Crystal record: InBN2 (R32)

InBN2 was built from AlBN2 (R32; itself made from BN by substitution) by replacing Al by In.

VASP relaxed the cell in rev-vdW-DF2, with PBE PAW potentials (B, N, In_d), a 520 eV cutoff, Gaussian smearing of 0.1 eV.

Computing times, on virtual CPUs of a shared server
Method | k-points | One run
rev-vdW-DF2 (VASP) | 8×8×8 | 4 min on 16 CPUs
LAK (VASP) | 8×8×8 | 9.1 min on 4 CPUs
One run is the wall time to compute the 12-atom cell from scratch, at fixed geometry with those k-points, plus any analysis of its bands, orbitals and charges, which differs between methods.

A machine-learned potential finds that this structure, once disturbed, distorts and gains at least 188 meV per atom. The density of states is a broadened average over interpolated bands, and can be 20% or more from the value at the Fermi level itself. The orbitals' densities at the program's own Fermi level add up to more than the rev-vdW-DF2 density of states. Two such values in three are over 10% too low, and some by half.

Formation energy (eV/atom): rev-vdW-DF2 gives −0.170
Volume per atom (Å³): rev-vdW-DF2 gives 12.87
Density of states within 0.4 eV of E_F (states/eV per atom): rev-vdW-DF2 gives 0.13

It has no band gap in rev-vdW-DF2, and the states at the Fermi level are mainly N p.

Trigonal, R32 (No. 155, hexagonal axes), with a = 5.126 Å, c = 20.355 Å
B 6c (0, 0, 0.1649), 3a (0, 0, 0)
N 9d (0, 0.7235, 0), 9e (0, 0.4153, 1/2)
In 6c (0, 0, 0.2963), 3b (0, 0, 1/2)